Relaxed structures: IrSbP

In IrSbP, a fraction x of the Ir atoms was replaced by Co. Every composition used one cell of 12 atoms with 4 of these sites, and the atoms and the lattice relaxed.

CoIr3Sb4P4 (P1), relaxed in PBEsol (VASP):
12
Lattice="6.1674 0.0003 -0.0328 0.0003 6.1077 0.0002 -2.4174 0.0002 5.6942" pbc="T T T"
Sb 1.764 2.31 0.712
P 4.822 0.841 0.972
Ir 0.784 5.995 1.151
Ir 4.178 2.956 1.674
P 0.125 3.882 1.911
Sb 3.181 5.352 2.043
Sb 0.561 0.813 3.643
P 3.676 2.23 3.828
Co -0.442 3.165 3.974
Ir 2.984 0.101 4.52
P -1.05 5.202 4.695
Sb 1.918 3.802 4.845

CoIr3Sb4P4 (P1), relaxed in r2SCAN (VASP):
12
Lattice="6.1985 -0.0002 -0.0151 -0.0002 6.1394 -0.0003 -2.4131 -0.0002 5.7248" pbc="T T T"
Sb 1.774 2.325 0.726
P 4.852 0.837 0.991
Ir 0.791 6.029 1.165
Ir 4.201 2.971 1.693
P 0.125 3.893 1.918
Sb 3.201 5.384 2.065
Sb 0.58 0.805 3.67
P 3.703 2.248 3.86
Co -0.432 3.181 4.003
Ir 3.012 0.099 4.556
P -1.044 5.246 4.725
Sb 1.948 3.816 4.885

CoIrSb2P2 (Pc), relaxed in PBEsol (VASP):
{"group": "Pc", "cell": {"a": 6.114, "b": 6.044, "c": 6.129, "beta": 114.15}, "sites": [["Co", "2a", 0.2036, 0.2699, 0.7015], ["Ir", "2a", 0.7975, 0.2346, 0.2982], ["P", "2a", 0.1557, 0.3971, 0.3366], ["P", "2a", 0.8626, 0.1152, 0.6786], ["Sb", "2a", 0.3352, 0.1194, 0.1325], ["Sb", "2a", 0.6455, 0.3715, 0.8526]]}

CoIrSb2P2 (Pc), relaxed in r2SCAN (VASP):
{"group": "Pc", "cell": {"a": 6.145, "b": 6.08, "c": 6.157, "beta": 113.75}, "sites": [["Co", "2a", 0.2039, 0.2697, 0.702], ["Ir", "2a", 0.7969, 0.2347, 0.2977], ["P", "2a", 0.1548, 0.394, 0.3359], ["P", "2a", 0.8619, 0.1164, 0.678], ["Sb", "2a", 0.336, 0.1208, 0.1329], ["Sb", "2a", 0.6465, 0.3709, 0.8535]]}

Co3IrSb4P4 (P1), relaxed in PBEsol (VASP):
12
Lattice="6.0521 0.0013 -0.108 0.0013 5.9697 -0.0008 -2.4426 -0.0011 5.5497" pbc="T T T"
Sb 1.761 2.278 0.716
P 4.703 0.884 0.812
Ir 0.735 5.867 1.109
Co 4.089 2.873 1.568
P 0.032 3.776 1.844
Sb 3.142 5.19 1.969
Sb 0.542 0.785 3.581
P 3.555 2.123 3.593
Co -0.501 3.082 3.864
Co 2.887 0.116 4.341
P -1.144 5.091 4.547
Sb 1.862 3.754 4.702

Co3IrSb4P4 (P1), relaxed in r2SCAN (VASP):
12
Lattice="6.0853 0.0013 -0.0843 0.0013 6.008 -0.0012 -2.4336 -0.0015 5.5836" pbc="T T T"
Sb 1.77 2.293 0.726
P 4.737 0.871 0.844
Ir 0.746 5.906 1.123
Co 4.117 2.891 1.593
P 0.039 3.791 1.852
Sb 3.162 5.229 1.998
Sb 0.561 0.781 3.607
P 3.59 2.155 3.639
Co -0.486 3.103 3.894
Co 2.92 0.117 4.386
P -1.131 5.14 4.581
Sb 1.892 3.769 4.746

CoSbP (P21/c), relaxed in PBEsol (VASP):
{"group": "P2_1/c", "cell": {"a": 5.984, "b": 5.894, "c": 5.993, "beta": 115.49}, "sites": [["Co", "4e", 0.2013, 0.5183, 0.7027], ["P", "4e", 0.1449, 0.645, 0.3356], ["Sb", "4e", 0.3441, 0.1284, 0.6406]]}

CoSbP (P21/c), relaxed in r2SCAN (VASP):
{"group": "P2_1/c", "cell": {"a": 6.017, "b": 5.935, "c": 6.02, "beta": 115.01}, "sites": [["Co", "4e", 0.2016, 0.5185, 0.703], ["P", "4e", 0.1445, 0.642, 0.3347], ["Sb", "4e", 0.3441, 0.1275, 0.6401]]}
